Crystal record: NbOsP (F-43m)

This crystal was derived from NbOsSb (F-43m) by replacing Sb by P.

Structure relaxed by r2SCAN in the program VASP. Relaxed separately: the hybrid HSE06 (VASP).

Computing times, on virtual CPUs of a shared Intel Xeon server
Method | k-points | One run
r2SCAN (VASP) | 10×10×10 | not given
revTPSS (VASP) | 10×10×10 | not given
HSE06 (VASP) | 4×4×4 | not given
RPA@r2SCAN (VASP) | n/a | not given
PBEsol+DMFT (w2dynamics) | 18×18×18 | 8.4 min on 8 CPUs
One run is the wall time to compute the 3-atom cell from scratch, at fixed geometry with those k-points, plus any analysis of its bands, orbitals and charges, which differs between methods. Semilocal runs correct the energies, forces and stresses of HSE06 (VASP) for a coarse k-mesh, and a single run's time leaves them out. The RPA's time for a cell covers about twenty starts of its program, on the primitive cell and several k-meshes, which count as one run. DMFT's k-points and times are for primitive cells, which can have fewer atoms, and one run covers its bands and all the iterations of its loop.

Spin-orbit coupling is left out of the gap, though the crystal holds Os. The formation energy's elemental references include orthorhombic P. A mobility here is the drift mobility that phonons alone allow, with no impurities, defects or alloy disorder; a Hall mobility can be 0.6 to 2 times that. It is from the Boltzmann equation at the r2SCAN geometry, with bands fitted to a separate HSE06 run and spin–orbit coupling added. The phonons and couplings are PBEsol's, as the program for them takes no meta-GGA. The phonons are adjusted to match the speeds of sound and zone-centre vibrations of r2SCAN (VASP), and PBEsol's permittivity is lowered by a rule tuned to measured ones. In tests with r2SCAN the mobility was 0.7 to 1.2 times the highest measured one for the purest crystals (Si, Ge, GaAs and InP). Across 33 crystals this ratio was typically 1.3, as it was with PBEsol, and between 0.8 and 5 in four cases out of five. A change of under about 10% can be numerical. The HSE06 k-mesh is coarse, which can put its gap about 0.05 eV off.

The crystal is cubic (F-43m). Its primitive cell in POSCAR format:
NbOsP
1.0
0 2.936 2.936
2.936 0 2.936
2.936 2.936 0
Nb P Os
1 1 1
Direct
0 0 0
0.5 0.5 0.5
0.75 0.75 0.75

Property | Method and value
Band gap (eV) | r2SCAN gives 0.40, HSE06 gives 0.88
Formation energy (eV/atom) | r2SCAN gives −0.527, HSE06 gives −0.601
Volume per atom (Å³) | r2SCAN gives 16.87, HSE06 gives 16.62
Electron mobility at 300 K (mean over directions), in cm²/(V s) | r2SCAN gives 616

In r2SCAN the gap is indirect; the valence edge is mainly Os d and Nb d; the conduction edge is mainly Nb d. GAM in the program VASP disagrees on the formation energy, giving 0.026 eV/atom. The machine-learned potential MACE-MPA-0 disagrees on the formation energy, giving −0.195 eV/atom. Dynamical mean-field theory (PBEsol+DMFT in w2dynamics; U = 3 eV and J = 0.48 eV on Nb d; a static U of 2 eV on P p) describes the paramagnet at 600 K. Such results depend on U and J, and a gap is typically 0.6 eV off. The paramagnet is an insulator, whose states are 29% Nb d just below the gap and 75% just above. It has a gap of about 0.3 eV and no large unscreened d moment.

At 0 K, r2SCAN finds no imaginary vibration at the zone centre. The RPA's numerical error is about 5 meV per atom in a crystal with a clear gap and 15 in one without, or at times three times that, so it doesn't resolve smaller differences. In RPA@r2SCAN (VASP), at the r2SCAN geometry, this crystal's formation energy from the elements is −0.363 eV/atom.